Computed properties of Mn2Fe3Co7 (Fmmm)

This crystal was modelled from Mn2Fe3Ni7 (Fmmm; itself made from Ni3Fe by substitution) by replacing Ni by Co.

Method
The geometry is from PBEsol (VASP, 500 eV cutoff) under symmetry constraints. Values from the machine-learned potential PET-OMat-S follow a separate relaxation.

Computing times, on virtual CPUs of a shared Intel Xeon (Granite Rapids) server
Method | k-points | One run
PBEsol (VASP) | 8×8×8 | 26 min on 16 CPUs
PET-OMat-S | n/a | under 1 s on 1 CPU
One run is the wall time to compute the 12-atom cell from scratch, at fixed geometry with those k-points, plus any analysis of its bands, orbitals and charges, which differs between methods.

The formation energy's elemental references include antiferromagnetic fcc Mn. The spins were started parallel, and another order may lie lower.

Properties
Property | Method and value
Formation energy (eV/atom) | PET-OMat-S gives 0.046
Volume per atom (Å³) | PET-OMat-S gives 10.51
Bulk modulus (GPa) | PET-OMat-S gives 65

The force field MEAM disagrees on the bulk modulus, giving 200 GPa. PBEsol in our DFT code has no result, as it didn't converge within the allowed steps. LDA in our DFT code has no result, as it didn't converge within the allowed steps.

Stability
At 0 K, PET-OMat-S finds no imaginary vibration in a supercell of 48 atoms. In PBEsol it is unstable against its elements.

Structure
The crystal is orthorhombic (Fmmm). Its primitive cell in fractional coordinates:
a, b, c = 4.227, 4.227, 7.758 Å; α, β, γ = 100.59°, 79.41°, 71.03°
Mn 0.6691 0.3309 0.6617
Mn 0.3309 0.6691 0.3383
Fe 0.1655 0.8345 0.6689
Fe 0.5 0.5 0
Fe 0.8345 0.1655 0.3311
Co 0.5832 0.9168 0.8336
Co 0.0832 0.4168 0.8336
Co 0 0 0
Co 0.9168 0.5832 0.1664
Co 0.4168 0.0832 0.1664
Co 0.25 0.25 0.5
Co 0.75 0.75 0.5